Relaxed structures: MnPd3

In MnPd3, every Mn atom was replaced by Mg or V. Each began in the structure of MnPd3, and the atoms and the lattice relaxed within its symmetry.

MnPd3 (I4/mmm), spin-polarized, relaxed in PBE (VASP):
{"group": "I4/mmm", "cell": {"a": 3.933, "c": 15.668}, "sites": [["Mn", "4e", 0, 0, 0.1239], ["Pd", "4c", 0, 0.5, 0], ["Pd", "4d", 0, 0.5, 0.25], ["Pd", "4e", 0, 0, 0.3746]]}

MgPd3 (I4/mmm), relaxed in PBE (VASP):
{"group": "I4/mmm", "cell": {"a": 3.967, "c": 15.872}, "sites": [["Mg", "4e", 0, 0, 0.1237], ["Pd", "4c", 0, 0.5, 0], ["Pd", "4d", 0, 0.5, 0.25], ["Pd", "4e", 0, 0, 0.3745]]}

VPd3 (I4/mmm), spin-polarized, relaxed in PBE (VASP):
{"group": "I4/mmm", "cell": {"a": 3.88, "c": 15.651}, "sites": [["Pd", "4c", 0, 0.5, 0], ["Pd", "4d", 0, 0.5, 0.25], ["Pd", "4e", 0, 0, 0.3768], ["V", "4e", 0, 0, 0.1284]]}

VPd3 (I4/mmm), held on the lattice of MnPd3, spin-polarized, relaxed in PBE (VASP):
{"group": "I4/mmm", "cell": {"a": 3.933, "c": 15.668}, "sites": [["Pd", "4c", 0, 0.5, 0], ["Pd", "4d", 0, 0.5, 0.25], ["Pd", "4e", 0, 0, 0.3768], ["V", "4e", 0, 0, 0.1284]]}
